Computed properties of InSbS2 (P4/mmm)

InSbS2 was built from InSbTe2 (P4mm) by replacing Te by S.

How was it computed?
Structure relaxed by r2SCAN in our DFT code. Relaxed separately: the hybrid HSE06 (VASP) and PBEsol (our DFT code).

Computing times, on virtual CPUs of a shared Intel Xeon server
Method | k-points | One run
r2SCAN (our DFT code) | 7×7×5 | 40 s on 1 CPU
r2SCAN (GPAW) | 7×7×5 | not given
PBEsol (our DFT code) | 7×7×5 | 20 s on 1 CPU
MS2 (GPAW) | 7×7×5 | not given
HSE06 (VASP) | 4×4×3 | not given
RPA@r2SCAN (VASP) | n/a | not given
One run is the wall time to compute the 4-atom cell from scratch, at fixed geometry with those k-points, plus any analysis of its bands, orbitals and charges, which differs between methods. Semilocal runs correct the energies, forces and stresses of HSE06 (VASP) for a coarse k-mesh, and a single run's time leaves them out. The RPA's time for a cell covers about twenty starts of its program, on the primitive cell and several k-meshes, which count as one run.

A machine-learned potential finds that this structure, once disturbed, distorts and gains at least 64 meV per atom. The formation energy's elemental references include the S8 molecule. A review of the runs doubts the shear modulus from r2SCAN (our DFT code), PBEsol (our DFT code) and GAM (VASP), as the k-mesh, or the interpolation on it, may be too coarse.

Where are the atoms?
The crystal is tetragonal, P4/mmm (No. 123), with a = 4.076 Å, c = 5.600 Å. Its sites are In 1b (0, 0, 1/2); Sb 1c (1/2, 1/2, 0); S 1a (0, 0, 0), 1d (1/2, 1/2, 1/2).

What is known of its stability?
At 0 K, PBEsol finds no imaginary vibration at the zone centre, though GAM in the program VASP finds it unstable, with imaginary vibration at the zone centre (down to 191i cm⁻¹). The RPA's numerical error is about 5 meV per atom in a crystal with a clear gap and 15 in one without, or at times three times that, so it doesn't resolve smaller differences. In RPA@r2SCAN (VASP), at the r2SCAN geometry, this crystal's formation energy from the elements is −0.275 eV/atom.

What does the calculation predict?
Property | r2SCAN | HSE06 | PBEsol
Formation energy (eV/atom) | −0.232 | −0.119 | −0.241
Volume per atom (Å³) | 23.26 | 22.87 | 22.56
Bulk modulus (GPa) | 63 | n/a | 67
Shear modulus (GPa) | 19 | n/a | 18
Debye temperature from elasticity (K) | 219 | n/a | 215
Highest TO phonon at Γ (cm⁻¹) | n/a | n/a | 209

It has no band gap in r2SCAN. It has none in HSE06 either. GAM in the program VASP disagrees on the volume per atom, giving 25.35 Å³. The hybrid LC-ωPBE in our DFT code has no result, as its electronic state failed the program's own checks. The hybrid LC-ωPBE in the program VASP has no result, as it failed a test of convergence.